Mg3VO4 (P2/c)

The starting structure is a calculated one from the Open Quantum Materials Database.

How was it computed?
HSE06: hybrid DFT (our DFT code), gave the structure
r2SCAN: meta-GGA DFT (our DFT code), relaxed for itself
r2SCAN+SOC: meta-GGA DFT (VASP), at the HSE06 geometry

Computing times, on virtual CPUs of a shared AMD EPYC server
Method | k-points | One run
HSE06 (our DFT code) | 3×3×3 | 80 s on 2 CPUs
r2SCAN (our DFT code) | 5×4×5 | 2.5 min on 1 CPU
r2SCAN+SOC (VASP) | 5×4×5 | not given
r2SCAN+rVV10 (our DFT code) | 5×4×5 | 91 s on 1 CPU
mTASK (VASP) | 5×4×5 | not given
r2SCAN0 (VASP) | 3×2×3 | not given
G0W0@r2SCAN (VASP) | 2×2×3 | not given
evGW0@r2SCAN (VASP) | 2×2×3 | not given
PBEsol+DMFT (w2dynamics) | 8×8×6 | not given
One run is the wall time to compute the 16-atom cell from scratch, at fixed geometry with those k-points, plus any analysis of its bands, orbitals and charges, which differs between methods. Semilocal runs correct the energies, forces and stresses of HSE06 (our DFT code) for a coarse k-mesh, and a single run's time leaves them out. DMFT's k-points and times are for primitive cells, which can have fewer atoms, and one run covers its bands and all the iterations of its loop.

The HSE06 k-mesh is coarse, which can put its gap about 0.05 eV off. Bulk Mg3VO4 was computed with one antiparallel order, which can lower its symmetry. At its relaxed geometry under PBEsol, the parallel order ends about 445 meV per magnetic atom higher, and no other order was tried.

Where are the atoms?
Monoclinic, P2/c (No. 13), with a = 5.194 Å, b = 5.984 Å, c = 5.152 Å, β = 109.3°
O 4g (0.241, 0.370, 0.000), 4g (0.249, 0.122, 0.497)
Mg 2e (0, 0.124, 3/4), 2e (0, 0.374, 1/4), 2f (1/2, 0.123, 1/4)
V 2f (1/2, 0.621, 1/4)

Mg has 6 O at 2.07 to 2.12 Å; V has 6 O at 2.14 to 2.16 Å.

What does the calculation predict?
Band gap (eV): HSE06 gives 3.32, r2SCAN gives 2.15, r2SCAN+SOC gives 2.08
Formation energy (eV/atom): HSE06 gives −2.724, r2SCAN gives −2.779
Volume per atom (Å³): HSE06 gives 9.44, r2SCAN gives 9.45
Harmonic-mean electron mass (m_e): r2SCAN gives 0.377

The self-consistent evGW0@r2SCAN in the program VASP gives a band gap of 3.41 eV. r2SCAN0 typically makes a semiconductor's gap 0.7 eV too wide. The hybrid r2SCAN0 in the program VASP disagrees on the band gap, giving 4.72 eV. PBEsol in the program GPAW disagrees on the band gap, giving 1.02 eV. Dynamical mean-field theory (PBEsol+DMFT in w2dynamics; U = 5.8 eV and J = 0.64 eV on V d; a static U of 8 eV on O p) describes the paramagnet at 600 K. Such results depend on U and J, and a gap is typically 0.6 eV off. The paramagnet is an insulator, whose states are 91% V d just below the gap and 76% just above. It has a gap of about 3.1 eV and unscreened d moments of up to 2.9 μB.

What is known of its stability?
At 0 K, HSE06 finds no imaginary vibration at the zone centre.